Computed properties of Y2ScAg (P4mm)

Y2ScAg was modelled from Y2ScZn (P4mm) by replacing Zn by Ag.

Our DFT code relaxed the cell in r2SCAN, with our DFT code's soft PAW datasets, plane waves to 500 eV, Gaussian smearing of 0.1 eV. A copy was also relaxed with the hybrid HSE06 (our DFT code).

Computing times, on virtual CPUs of a shared Intel Xeon server
Method | k-points | One run
r2SCAN (our DFT code) | 11×11×5 | 1.8 min on 1 CPU
OFR2 (VASP) | 11×11×5 | not given
r2SCAN+SOC (our DFT code) | 11×11×5 | 3.8 min on 1 CPU
HSEsol (our DFT code) | 9×9×4 | 1.9 min on 4 CPUs
HSE06 (our DFT code) | 9×9×4 | 2.3 min on 4 CPUs
One run is the wall time to compute the 4-atom cell from scratch, at fixed geometry with those k-points, plus any analysis of its bands, orbitals and charges, which differs between methods.

The plasma energy is the unscreened one, from the bands' slopes on the Fermi surface, which was sampled on a fine grid of its own, and not on the k-mesh. It is not the plasmon's energy, which is shifted by transitions between bands. Among metals that have been measured, Drude fits to optical data mostly come within 10% of such values for simple and noble metals. They are up to about 40% lower for transition metals and their compounds, and lower still for strongly correlated ones. The mean over directions is a root mean square, and can be far from the value in any one direction: here the values in the basal plane and along c differ by a factor of up to 1.7. The resistivity is only the part that phonons cause in a perfect, ordered crystal, by the Boltzmann equation with harmonic phonons and no thermal expansion. In tests, half of 74 compounds measured 1.1 to 2 times r2SCAN's value, or 1.2 to 2.1 times PBEsol's, in part from their defects. A quarter measured more, carbides often several times as much, and a few about a third less than was computed. With a mean free path under about 3 nm a real metal's resistivity begins to saturate. That is left out, and may be why PBEsol puts titanium's and vanadium's about 25% high. Vanadium's is 60% high in r2SCAN, which makes its coupling too strong. The mean over directions is the inverse of the mean conductivity, and is near a polycrystal's value. HSE06 tends to make a metal's bands too wide and its moments too large, so a GGA is often nearer to measurement.

Formation energy (eV/atom): r2SCAN gives −0.102, HSE06 gives −0.098
Volume per atom (Å³): r2SCAN gives 26.70, HSE06 gives 27.26
Resistivity from phonons at 300 K (mean over directions), in μΩ cm: r2SCAN gives 101.2
Drude plasma energy (mean over directions), in eV: r2SCAN gives 3.20

It has no band gap in r2SCAN, and the states at the Fermi level are mainly Y d and Sc d. It has none in HSEsol or HSE06 either. LDA in the program VASP disagrees on the volume per atom, giving 24.14 Å³. PBEsol in our DFT code disagrees on the resistivity from phonons at 300 K (mean over directions), giving 67.7 μΩ cm.

At 0 K, r2SCAN finds no imaginary vibration in a supercell of 128 atoms.

{"space_group": "P4mm (No. 99)", "abc_angstrom": [3.48, 3.48, 8.818], "angles": [90, 90, 90], "sites": [["Sc", "1a", 0, 0, 0.5962], ["Ag", "1b", 0.5, 0.5, 0.7717], ["Y", "1a", 0, 0, 0.0024], ["Y", "1b", 0.5, 0.5, 0.3149]]}